Monoclinic LiAg5Pb2 from first principles

This crystal was built from LiAg5Sn2 (Pm; itself made from Ag3Sn by substitution) by replacing Sn by Pb.

PBEsol: plane-wave DFT (Quantum ESPRESSO), gave the structure
PET-MAD-S 1.6: machine-learned potential, relaxed for itself

Computing times, on virtual CPUs of a shared server
Method | k-points | One run
PBEsol (Quantum ESPRESSO) | 7×7×6 | 3.2 min on 16 CPUs
LAK (VASP) | 7×7×6 | not given
PET-MAD-S 1.6 | n/a | under 1 s on 1 CPU
One run is the wall time to compute the 8-atom cell from scratch, at fixed geometry with those k-points, plus any analysis of its bands, orbitals and charges, which differs between methods.

The density of states is a broadened average over interpolated bands, and can be 20% or more from the value at the Fermi level itself.

{"space_group": "Pm (No. 6)", "abc_angstrom": [5.246, 4.79, 5.967], "angles": [90, 90.92, 90], "sites": [["Li", "1b", 0.8495, 0.5, 0.7487], ["Ag", "1b", 0.3077, 0.5, 0.005], ["Ag", "1a", 0.6921, 0, 0.4955], ["Ag", "1a", 0.1522, 0, 0.751], ["Ag", "1a", 0.1585, 0, 0.2514], ["Ag", "1b", 0.8374, 0.5, 0.2495], ["Pb", "1a", 0.6563, 0, 0.9925], ["Pb", "1b", 0.3464, 0.5, 0.5064]]}

Property | Method and value
Formation energy (eV/atom) | PBEsol gives −0.044, PET-MAD-S 1.6 gives −0.022
Volume per atom (Å³) | PBEsol gives 18.74, PET-MAD-S 1.6 gives 19.77
Bulk modulus (GPa) | PET-MAD-S 1.6 gives 59
Density of states at E_F (states/eV per atom) | PBEsol gives 0.27

It has no band gap in PBEsol.

At 0 K, PET-MAD-S 1.6 finds no imaginary vibration in a supercell of 64 atoms.